Crystal record: Ga2Al3P3Sb2 (Imm2)

The starting structure is that of AlP (F-43m), with 2/5 of the Al replaced by Ga and 2/5 of the P replaced by Sb in one ordered arrangement.

We optimised the atoms and lattice with plane-wave r2SCAN in our DFT code, keeping the symmetry. We then ran the hybrid HSE06 (our DFT code) on the result. For comparison we relaxed it with PBEsol (our DFT code).

Computing times, on virtual CPUs of a shared AMD EPYC server
Method | k-points | One run
r2SCAN (our DFT code) | 6×6×6 | 1.6 min on 1 CPU
PBEsol (our DFT code) | 6×6×6 | 73 s on 1 CPU
rSCAN (VASP) | 6×6×6 | not given
mBEEF (VASP) | 6×6×6 | not given
HSE06 (our DFT code) | 4×4×4 | 57 s on 2 CPUs
DD-r2SCANH (VASP) | 4×4×4 | not given
One run is the wall time to compute the 10-atom cell from scratch, at fixed geometry with those k-points, plus any analysis of its bands, orbitals and charges, which differs between methods. One run of DD-r2SCANH (VASP) leaves out the run for its permittivity.

Spin-orbit coupling is left out of the properties listed below, though the crystal holds Sb. The formation energy's elemental references include orthorhombic P. For the thermal conductivity, force constants were fitted to randomly displaced supercells, with k-meshes of their own, for the phonons' Boltzmann equation with three-phonon, four-phonon and isotope scattering. The crystal is perfect, ordered and at its 0 K volume, and conduction and scattering by electrons are left out. With r2SCAN or PBEsol, half of about 90 measured crystals came within a fifth and nine in ten within a factor of 2, not counting the softest and most anharmonic, for which no value is given. A random alloy can conduct several times less than an ordered one, and tens of times less if its masses differ widely. A learned potential lacks long-range dipole forces, and is typically 10 to 25% from DFT.

Orthorhombic, Imm2 (No. 44), with a = 4.057 Å, b = 20.280 Å, c = 5.741 Å
Al 4d (0, 0.3995, 0.967), 2a (0, 0, 0.023)
P 4d (0, 0.2989, 0.750), 2b (1/2, 0, 0.248)
Ga 4d (0, 0.2100, 0.020)
Sb 4d (0, 0.1045, 0.752)

Property | Method and value
Band gap (eV) | r2SCAN gives 1.16, HSE06 gives 1.49, PBEsol gives 0.76
Formation energy (eV/atom) | r2SCAN gives −0.425, PBEsol gives −0.292
Volume per atom (Å³) | r2SCAN gives 23.62, PBEsol gives 23.41
Mean lattice thermal conductivity at 300 K (W/(m K)) | r2SCAN gives 23.8

In r2SCAN the gap is direct; the valence edge is mainly Sb p.

At 0 K, r2SCAN finds no imaginary vibration at the zone centre.